Relaxed structures: HfZrAs2

The amount of Sb in HfZrAs2 was varied, by putting it in place of one As atom (next to 3 Hf and 3 Zr) in cells of 32 and 8 atoms. In each cell the atoms and the lattice relaxed.

Sb substituting for As (next to 3 Hf and 3 Zr) in HfZrAs2 (P-6m2), 6.25% Sb, relaxed in PBE (VASP):
{"group": "P3m1", "cell": {"a": 7.683, "c": 12.901}, "sites": [["As", "1a", 0, 0, 0.2521], ["As", "1b", "1/3", "2/3", 0.0067], ["As", "1c", "2/3", "1/3", 0.4914], ["As", "3d", 0.0006, 0.5003, 0.7472], ["As", "3d", 0.1667, 0.3335, 0.5001], ["As", "3d", 0.3336, 0.1668, 0.0005], ["As", "3d", 0.5002, 0.0004, 0.2537], ["Hf", "1b", "1/3", "2/3", 0.3677], ["Hf", "1b", "1/3", "2/3", 0.6307], ["Hf", "3d", 0.3281, 0.1641, 0.3669], ["Hf", "3d", 0.3558, 0.1779, 0.6271], ["Sb", "1a", 0, 0, 0.7452], ["Zr", "1c", "2/3", "1/3", 0.1351], ["Zr", "1c", "2/3", "1/3", 0.8666], ["Zr", "3d", 0.1655, 0.331, 0.1359], ["Zr", "3d", 0.1758, 0.3516, 0.8702]]}

Sb substituting for As (next to 3 Hf and 3 Zr) in HfZrAs2 (P-6m2), 25% Sb, relaxed in PBE (VASP):
8
Lattice="3.8499 0 0 -1.925 3.3342 0 0 0 13.3749" pbc="T T T"
As 0 2.223 0.143
Zr 0 0 1.866
As 1.925 1.111 3.388
Hf 0 2.223 4.856
As 0 0 6.544
Hf 0 2.223 8.159
Sb 1.925 1.111 9.991
Zr 0 0 11.866
